Relaxed structures: SbS2

In SbS2, one Sb atom in 12 (site 2 of 2) was replaced by Sn, Te or Bi. All runs used one cell of 36 atoms, in which the atoms and the lattice relaxed.

SbS2 (C2/m), relaxed in r2SCAN+D3(BJ)-ATM:
{"group": "C2/m", "cell": {"a": 15.286, "b": 3.91, "c": 11.652, "beta": 123.81}, "sites": [["S", "4i", 0.0314, 0.5, 0.9406], ["S", "4i", 0.0812, 0.5, 0.5521], ["S", "4i", 0.1687, 0, 0.854], ["S", "4i", 0.2122, 0.5, 0.3566], ["Sb", "4i", 0.1181, 0, 0.4171], ["Sb", "4i", 0.1862, 0, 0.077]]}

SbS2 (C2/m), relaxed in HSE06+D3(BJ):
{"group": "C2/m", "cell": {"a": 15.178, "b": 3.862, "c": 11.143, "beta": 125.63}, "sites": [["S", "4i", 0.0325, 0.5, 0.9405], ["S", "4i", 0.0813, 0.5, 0.5456], ["S", "4i", 0.1636, 0, 0.8465], ["S", "4i", 0.2134, 0.5, 0.3526], ["Sb", "4i", 0.1128, 0, 0.4009], ["Sb", "4i", 0.1921, 0, 0.0876]]}

Sn substituting for Sb (site 2 of 2) in SbS2 (C2/m), 1 in 12, relaxed in r2SCAN+D3(BJ):
36
Lattice="7.6767 -5.851 0.0099 -7.6767 -5.851 -0.0099 -1.0394 5.851 -9.5171" pbc="T T T"
S -1.931 0 -8.959
S -1.95 -3.919 -8.926
S -1.95 3.919 -8.926
Sb 1.322 -1.966 -8.753
Sb 1.322 1.966 -8.753
Sn -6.317 0 -8.71
S -4.551 -1.982 -8.105
S 3.065 0 -8.103
S -4.551 1.982 -8.105
S -0.143 -3.914 -6.152
S -7.82 -1.937 -6.162
S -0.115 0 -6.141
Sb -1.986 -5.851 -5.591
Sb -1.972 -1.948 -5.607
Sb -1.972 1.948 -5.607
S 2.416 -5.851 -5.245
S -5.264 -3.896 -5.245
S 2.413 -1.955 -5.235
S -3.428 -3.87 -4.298
S 4.249 -1.981 -4.288
S -3.428 0 -4.303
Sb 0.959 -7.8 -3.939
Sb 0.959 -3.902 -3.939
Sb 0.958 0 -3.922
S -0.884 -5.851 -3.386
S 6.796 -3.901 -3.38
S -0.88 -1.95 -3.39
S -4.099 -5.851 -1.46
S 3.51 -7.812 -1.413
S 3.51 -3.89 -1.413
Sb -2.404 -7.768 -0.793
Sb -2.404 -3.934 -0.793
Sb 5.307 -5.851 -0.738
S 0.861 -5.851 -0.55
S 0.845 -9.825 -0.488
S 0.845 -1.877 -0.488

Sn substituting for Sb (site 2 of 2) in SbS2 (C2/m), 1 in 12, relaxed in rVV10:
36
Lattice="7.8621 -5.9828 -0.0603 -7.8621 -5.9828 0.0603 -0.9776 5.9828 -9.3804" pbc="T T T"
S -1.889 -4.004 -8.835
S -1.891 0 -8.841
S -1.889 4.004 -8.835
Sb 1.484 -2.017 -8.603
Sb 1.484 2.017 -8.603
Sn -6.383 0 -8.415
S 3.274 0 -7.981
S -4.52 -2.058 -7.902
S -4.52 2.058 -7.902
S -0.102 -3.987 -6.098
S -0.063 0 -6.095
S -7.964 -1.996 -6.038
Sb -1.983 -5.983 -5.559
Sb -1.966 -1.991 -5.577
Sb -1.966 1.991 -5.577
S 2.486 -5.983 -5.152
S -5.369 -3.976 -5.089
S 2.493 -2.006 -5.15
S 4.406 -2.022 -4.303
S -3.456 -3.961 -4.243
S -3.468 0 -4.244
Sb 0.998 -7.984 -3.817
Sb 0.998 -3.982 -3.817
Sb 0.998 0 -3.806
S -0.884 -5.983 -3.289
S 6.983 -3.998 -3.349
S -0.879 -1.985 -3.289
S 3.569 -7.987 -1.489
S 3.569 -3.979 -1.489
S -4.241 -5.983 -1.428
Sb -2.501 -7.932 -0.819
Sb 5.421 -5.983 -0.84
Sb -2.501 -4.033 -0.819
S 0.891 -10.031 -0.507
S 0.889 -5.983 -0.54
S 0.891 -1.935 -0.507

Sn substituting for Sb (site 2 of 2) in SbS2 (C2/m), 1 in 12, relaxed in r2SCAN+D3(BJ)-ATM:
36
Lattice="7.6787 -5.8581 0.0128 -7.6787 -5.8581 -0.0128 -1.0431 5.8581 -9.5959" pbc="T T T"
S -1.955 -3.926 -8.999
S -1.935 0 -9.035
S -1.955 3.926 -8.999
Sb 1.315 -1.968 -8.834
Sn -6.323 0 -8.799
Sb 1.315 1.968 -8.834
S -4.56 -1.984 -8.184
S 3.059 0 -8.179
S -4.56 1.984 -8.184
S -0.149 -3.918 -6.197
S -7.828 -1.94 -6.21
S -0.123 0 -6.187
Sb -1.989 -5.858 -5.62
Sb -1.978 -1.951 -5.634
Sb -1.978 1.951 -5.634
S 2.423 -5.858 -5.293
S -5.26 -3.902 -5.299
S 2.418 -1.957 -5.286
S -3.434 -3.876 -4.328
S 4.244 -1.982 -4.315
S -3.433 0 -4.331
Sb 0.963 -7.809 -3.991
Sb 0.963 -3.907 -3.991
Sb 0.962 0 -3.976
S -0.877 -5.858 -3.421
S 6.805 -3.906 -3.412
S -0.874 -1.953 -3.425
S -4.095 -5.858 -1.465
S 3.512 -7.823 -1.413
S 3.512 -3.894 -1.413
Sb -2.404 -7.777 -0.79
Sb -2.404 -3.939 -0.79
Sb 5.308 -5.858 -0.731
S 0.858 -5.858 -0.552
S 0.841 -9.835 -0.487
S 0.841 -1.881 -0.487

Te substituting for Sb (site 2 of 2) in SbS2 (C2/m), 1 in 12, relaxed in r2SCAN+D3(BJ):
36
Lattice="7.6093 -5.9442 0.0861 -7.6093 -5.9442 -0.0861 -1.118 5.9442 -9.5309" pbc="T T T"
S -1.969 -3.899 -8.979
Te -6.446 0 -8.958
S -2.014 0 -8.978
S -1.969 3.899 -8.979
Sb 1.243 -1.932 -8.716
Sb 1.243 1.932 -8.716
S -4.672 -2.032 -8.163
S -4.672 2.032 -8.163
S 3.043 0 -8.053
S -0.196 -3.98 -6.151
S -7.805 -1.965 -6.237
S -0.213 0 -6.131
Sb -2.02 -5.944 -5.596
Sb -2.028 -1.99 -5.598
Sb -2.028 1.99 -5.598
S -5.284 -3.982 -5.292
S 2.344 -5.944 -5.23
S 2.325 -1.962 -5.206
S -3.467 -3.965 -4.306
S -3.447 0 -4.331
S 4.142 -1.979 -4.22
Sb 0.899 -7.914 -3.939
Sb 0.899 -3.974 -3.939
Sb 0.892 0 -3.928
S -0.921 -5.944 -3.387
S -0.927 -2.005 -3.393
S 6.683 -3.939 -3.307
S -4.147 -5.944 -1.481
S 3.545 -7.87 -1.357
S 3.545 -4.018 -1.357
Sb -2.313 -7.962 -0.747
Sb 5.276 -5.944 -0.71
Sb -2.313 -3.927 -0.747
S 0.892 -9.761 -0.557
S 0.892 -2.128 -0.557
S 0.863 -5.944 -0.549

Te substituting for Sb (site 2 of 2) in SbS2 (C2/m), 1 in 12, relaxed in rVV10:
36
Lattice="7.8364 -6.0464 0.0092 -7.8364 -6.0464 -0.0092 -1.0567 6.0464 -9.3776" pbc="T T T"
S -1.98 0 -8.857
S -1.961 -3.978 -8.842
S -1.961 3.978 -8.842
Sb 1.388 -1.987 -8.562
Te -6.42 0 -8.635
Sb 1.388 1.987 -8.562
S -4.636 -2.062 -7.941
S 3.209 0 -7.925
S -4.636 2.062 -7.941
S -0.135 -4.04 -6.096
S -7.972 -2.006 -6.105
S -0.16 0 -6.085
Sb -2.019 -6.046 -5.564
Sb -2.018 -2.029 -5.556
Sb -2.018 2.029 -5.556
S 2.443 -6.046 -5.135
S -5.407 -4.039 -5.128
S 2.43 -2.008 -5.118
S -3.49 0 -4.267
S -3.508 -4.052 -4.242
S 4.329 -1.994 -4.232
Sb 0.96 -8.052 -3.819
Sb 0.96 -4.041 -3.819
Sb 0.948 0 -3.817
S -0.921 -6.046 -3.291
S 6.919 -4.019 -3.275
S -0.917 -2.028 -3.284
S 3.591 -8.027 -1.442
S -4.281 -6.046 -1.437
S 3.591 -4.066 -1.442
Sb -2.406 -8.101 -0.79
Sb 5.361 -6.046 -0.82
Sb -2.406 -3.991 -0.79
S 0.91 -10.035 -0.518
S 0.898 -6.046 -0.539
S 0.91 -2.058 -0.518

Te substituting for Sb (site 2 of 2) in SbS2 (C2/m), 1 in 12, relaxed in r2SCAN+D3(BJ)-ATM:
36
Lattice="7.6125 -5.9522 0.0856 -7.6125 -5.9522 -0.0856 -1.1169 5.9522 -9.6134" pbc="T T T"
S -1.962 -3.888 -9.056
Te -6.481 0 -9.078
S -2.013 0 -9.058
S -1.962 3.888 -9.056
Sb 1.253 -1.933 -8.794
Sb 1.253 1.933 -8.794
S -4.68 -2.027 -8.246
S -4.68 2.027 -8.246
S 3.058 0 -8.127
S -7.816 -1.967 -6.282
S -0.204 -3.985 -6.196
S -0.218 0 -6.18
Sb -2.023 -5.952 -5.621
Sb -2.032 -1.992 -5.627
Sb -2.032 1.992 -5.627
S 2.35 -5.952 -5.281
S -5.28 -3.985 -5.345
S 2.332 -1.967 -5.26
S -3.454 0 -4.361
S -3.474 -3.966 -4.337
S 4.139 -1.986 -4.251
Sb 0.904 -7.925 -3.993
Sb 0.904 -3.979 -3.993
Sb 0.896 0 -3.985
S -0.913 -5.952 -3.42
S -0.92 -2.007 -3.43
S 6.692 -3.946 -3.344
S -4.156 -5.952 -1.498
S 3.554 -7.872 -1.353
S 3.554 -4.032 -1.353
Sb -2.312 -7.968 -0.739
Sb 5.283 -5.952 -0.703
Sb -2.312 -3.937 -0.739
S 0.893 -9.752 -0.561
S 0.893 -2.152 -0.561
S 0.863 -5.952 -0.547

Te substituting for Sb (site 2 of 2) in SbS2 (C2/m), 1 in 12, relaxed in HSE06+D3(BJ):
36
Lattice="7.5392 -5.877 0.0703 -7.5392 -5.877 -0.0703 -1.0939 5.877 -8.9966" pbc="T T T"
S -1.96 -3.883 -8.473
S -1.994 0 -8.468
S -1.96 3.883 -8.473
Te -6.358 0 -8.375
Sb 1.259 -1.914 -8.149
Sb 1.259 1.914 -8.149
S -4.602 -1.989 -7.643
S 3.029 0 -7.558
S -4.602 1.989 -7.643
S -7.682 -1.94 -5.907
S -0.143 -3.937 -5.836
S -0.168 0 -5.81
Sb -1.969 -5.877 -5.41
Sb -1.981 -1.972 -5.41
Sb -1.981 1.972 -5.41
S 2.294 -5.877 -4.889
S -5.267 -3.944 -4.931
S 2.273 -1.933 -4.861
S -3.389 -3.924 -4.112
S -3.367 0 -4.14
S 4.15 -1.953 -4.041
Sb 0.881 -7.822 -3.593
Sb 0.881 -3.932 -3.593
Sb 0.867 0 -3.576
S -0.942 -5.877 -3.168
S -0.95 -1.988 -3.174
S 6.589 -3.889 -3.104
S -4.117 -5.877 -1.449
S 3.487 -7.798 -1.345
S 3.487 -3.956 -1.345
Sb -2.3 -7.874 -0.781
Sb 5.203 -5.877 -0.772
Sb -2.3 -3.88 -0.781
S 0.903 -9.693 -0.525
S 0.875 -5.877 -0.52
S 0.903 -2.062 -0.525

Bi substituting for Sb (site 2 of 2) in SbS2 (C2/m), 1 in 12, relaxed in r2SCAN+D3(BJ):
36
Lattice="7.6697 -5.8757 0.0336 -7.6697 -5.8757 -0.0336 -1.0651 5.8757 -9.5367" pbc="T T T"
S -1.952 -3.942 -8.978
S -1.936 0 -8.971
S -1.952 3.942 -8.978
Sb 1.294 -1.947 -8.779
Sb 1.294 1.947 -8.779
Bi -6.411 0 -8.693
S -4.573 -2.022 -8.115
S 3.06 0 -8.121
S -4.573 2.022 -8.115
S -0.158 -3.936 -6.157
S -7.828 -1.94 -6.191
S -0.148 0 -6.144
Sb -2.02 -5.876 -5.589
Sb -1.995 -1.952 -5.621
Sb -1.995 1.952 -5.621
S -5.288 -3.929 -5.266
S 2.391 -5.876 -5.241
S 2.382 -1.946 -5.232
S -3.454 -3.9 -4.31
S 4.216 -1.976 -4.276
S -3.44 0 -4.329
Sb 0.929 -7.836 -3.94
Sb 0.929 -3.915 -3.94
Sb 0.942 0 -3.929
S -0.903 -5.876 -3.39
S 6.765 -3.905 -3.374
S -0.905 -1.971 -3.408
S 3.533 -7.847 -1.404
S -4.085 -5.876 -1.419
S 3.533 -3.905 -1.404
Sb -2.37 -7.825 -0.762
Sb -2.37 -3.926 -0.762
Sb 5.324 -5.876 -0.735
S 0.862 -9.785 -0.559
S 0.87 -5.876 -0.567
S 0.862 -1.966 -0.559

Bi substituting for Sb (site 2 of 2) in SbS2 (C2/m), 1 in 12, relaxed in rVV10:
36
Lattice="7.857 -6.0021 -0.0269 -7.857 -6.0021 0.0269 -1.0164 6.0021 -9.4052" pbc="T T T"
S -1.934 -4.021 -8.867
S -1.921 0 -8.861
S -1.934 4.021 -8.867
Sb 1.428 -1.99 -8.627
Sb 1.428 1.99 -8.627
Bi -6.46 0 -8.465
S 3.24 0 -7.988
S -4.576 -2.065 -7.929
S -4.576 2.065 -7.929
S -0.111 -4.021 -6.114
S -7.968 -1.981 -6.087
S -0.1 0 -6.105
Sb -2.015 -6.002 -5.558
Sb -1.993 -1.993 -5.591
Sb -1.993 1.993 -5.591
S 2.475 -6.002 -5.156
S 2.466 -1.994 -5.152
S -5.391 -4.008 -5.126
S -3.485 -3.982 -4.256
S 4.372 -2.02 -4.283
S -3.47 0 -4.275
Sb 0.976 -8.007 -3.833
Sb 0.976 -3.997 -3.833
Sb 0.991 0 -3.827
S -0.901 -6.002 -3.297
S 6.957 -3.993 -3.341
S -0.9 -2.01 -3.314
S 3.584 -8.013 -1.468
S 3.584 -3.991 -1.468
S -4.228 -6.002 -1.423
Sb -2.463 -7.991 -0.795
Sb 5.427 -6.002 -0.817
Sb -2.463 -4.013 -0.795
S 0.896 -6.002 -0.55
S 0.893 -10.007 -0.538
S 0.893 -1.997 -0.538

Bi substituting for Sb (site 2 of 2) in SbS2 (C2/m), 1 in 12, relaxed in r2SCAN+D3(BJ)-ATM:
36
Lattice="7.6717 -5.8821 0.0372 -7.6717 -5.8821 -0.0372 -1.0694 5.8821 -9.6221" pbc="T T T"
S -1.953 -3.948 -9.06
S -1.936 0 -9.053
S -1.953 3.948 -9.06
Sb 1.29 -1.949 -8.869
Sb 1.29 1.949 -8.869
Bi -6.417 0 -8.789
S -4.58 -2.023 -8.2
S 3.056 0 -8.202
S -4.58 2.023 -8.2
S -0.169 -3.94 -6.206
S -7.841 -1.943 -6.243
S -0.16 0 -6.192
Sb -2.004 -1.955 -5.65
Sb -2.004 1.955 -5.65
Sb -2.027 -5.882 -5.62
S 2.394 -5.882 -5.296
S -5.287 -3.935 -5.324
S 2.385 -1.947 -5.286
S -3.451 0 -4.36
S -3.465 -3.906 -4.342
S 4.206 -1.976 -4.305
Sb 0.93 -7.844 -3.996
Sb 0.93 -3.92 -3.996
Sb 0.942 0 -3.986
S -0.9 -5.882 -3.429
S 6.77 -3.909 -3.408
S -0.902 -1.973 -3.445
S 3.539 -7.856 -1.403
S -4.081 -5.882 -1.422
S 3.539 -3.908 -1.403
Sb -2.367 -7.834 -0.756
Sb -2.367 -3.93 -0.756
Sb 5.329 -5.882 -0.727
S 0.862 -9.796 -0.562
S 0.87 -5.882 -0.57
S 0.862 -1.969 -0.562

Bi substituting for Sb (site 2 of 2) in SbS2 (C2/m), 1 in 12, relaxed in HSE06+D3(BJ):
36
Lattice="7.6147 -5.8069 0.0211 -7.6147 -5.8069 -0.0211 -1.0442 5.8069 -9.0138" pbc="T T T"
S -1.938 -3.893 -8.488
S -1.926 0 -8.481
S -1.938 3.893 -8.488
Sb 1.316 -1.925 -8.222
Sb 1.316 1.925 -8.222
Bi -6.33 0 -8.118
S -4.502 -2.005 -7.613
S 3.072 0 -7.625
S -4.502 2.005 -7.613
S -7.731 -1.917 -5.863
S -0.116 -3.89 -5.842
S -0.101 0 -5.834
Sb -1.987 -5.807 -5.393
Sb -1.954 -1.926 -5.437
Sb -1.954 1.926 -5.437
S 2.347 -5.807 -4.902
S -5.279 -3.882 -4.918
S 2.336 -1.925 -4.896
S -3.391 -3.848 -4.118
S 4.224 -1.959 -4.097
S -3.374 0 -4.14
Sb 0.904 -7.748 -3.597
Sb 0.904 -3.866 -3.597
Sb 0.921 0 -3.589
S -0.931 -5.807 -3.17
S 6.684 -3.862 -3.172
S -0.931 -1.945 -3.193
S 3.491 -7.752 -1.39
S -4.08 -5.807 -1.398
S 3.491 -3.862 -1.39
Sb -2.37 -7.733 -0.806
Sb 5.275 -5.807 -0.782
Sb -2.37 -3.881 -0.806
S 0.875 -9.674 -0.534
S 0.88 -5.807 -0.54
S 0.875 -1.94 -0.534
